YInN2 (P3m1)

This crystal was modelled from ScAlN2 (P3m1; itself made from AlN by substitution) by replacing Sc by Ga, then replacing Ga by Y, then replacing Al by In.

GPAW relaxed the cell in PBEsol, with GPAW's PBE PAW data sets, plane waves to 850 eV, Gaussian smearing of 0.02 eV. That geometry also served for r2SCAN (VASP). A copy was also relaxed with the machine-learned potential SevenNet-0.

Computing times, on virtual CPUs of a shared server
Method | k-points | One run
PBEsol (GPAW) | 9×9×2 | 4.2 min on 4 CPUs
r2SCAN (VASP) | 9×9×2 | not given
SevenNet-0 | n/a | under 1 s on 1 CPU
One run is the wall time to compute the 12-atom cell from scratch, at fixed geometry with those k-points, plus any analysis of its bands, orbitals and charges, which differs between methods.

Property | Method and value
Band gap (eV) | PBEsol gives 0.59, r2SCAN gives 1.00
Formation energy (eV/atom) | PBEsol gives −0.796, SevenNet-0 gives −0.739
Volume per atom (Å³) | PBEsol gives 16.45, SevenNet-0 gives 17.27
Bulk modulus (GPa) | SevenNet-0 gives 103

In PBEsol the gap is indirect; the valence edge is mainly N p; the conduction edge is mainly In s and N s.

At 0 K, SevenNet-0 finds no imaginary vibration in a supercell of 48 atoms.

data_YInN2
_symmetry_space_group_name_H-M 'P3m1'
_symmetry_Int_Tables_number 156
_cell_length_a 3.69
_cell_length_b 3.69
_cell_length_c 16.738
_cell_angle_alpha 90
_cell_angle_beta 90
_cell_angle_gamma 120
loop_
_atom_site_label
_atom_site_fract_x
_atom_site_fract_y
_atom_site_fract_z
N1 0.3333 0.6667 0.2978
N2 0 0 0.1267
N3 0.3333 0.6667 0.6264
N4 0 0 0.46
N5 0.3333 0.6667 0.9657
N6 0 0 0.8016
In1 0 0 0.3312
In2 0.3333 0.6667 0.8355
In3 0 0 0.9975
Y1 0.3333 0.6667 0.1614
Y2 0.3333 0.6667 0.4912
Y3 0 0 0.665

Y has 4 N at 2.19 to 2.29 Å; In has 4 N at 2.16 to 2.20 Å.